Relaxed structures: Cd4Se3S

Biaxial strain was applied to Cd4Se3S in the (001) plane. Positive strain is tensile. The atoms and the rest of the lattice relaxed, so that the only stress is the imposed one.

Cd4Se3S (P-43m), -0.5% biaxial strain in the (001) plane, relaxed in PBE (VASP):
{"group": "P-42m", "cell": {"a": 6.103, "c": 6.176}, "sites": [["Cd", "4n", 0.244, 0.244, 0.744], ["S", "1c", 0, 0, 0.5], ["Se", "1b", 0.5, 0.5, 0.5], ["Se", "2e", 0, 0.5, 0]]}

Cd4Se3S (P-43m), +0.5% biaxial strain in the (001) plane, relaxed in PBE (VASP):
{"group": "P-42m", "cell": {"a": 6.164, "c": 6.09}, "sites": [["Cd", "4n", 0.244, 0.244, 0.744], ["S", "1c", 0, 0, 0.5], ["Se", "1b", 0.5, 0.5, 0.5], ["Se", "2e", 0, 0.5, 0]]}

Cd4Se3S (P-43m), +1% biaxial strain in the (001) plane, relaxed in PBE (VASP):
{"group": "P-42m", "cell": {"a": 6.195, "c": 6.047}, "sites": [["Cd", "4n", 0.2441, 0.2441, 0.7439], ["S", "1c", 0, 0, 0.5], ["Se", "1b", 0.5, 0.5, 0.5], ["Se", "2e", 0, 0.5, 0]]}

Cd4Se3S (P-43m), +1% biaxial strain in the (001) plane, other dimensions held, relaxed in PBE (VASP):
{"group": "P-42m", "cell": {"a": 6.195, "c": 6.134}, "sites": [["Cd", "4n", 0.2441, 0.2441, 0.744], ["S", "1c", 0, 0, 0.5], ["Se", "1b", 0.5, 0.5, 0.5], ["Se", "2e", 0, 0.5, 0]]}
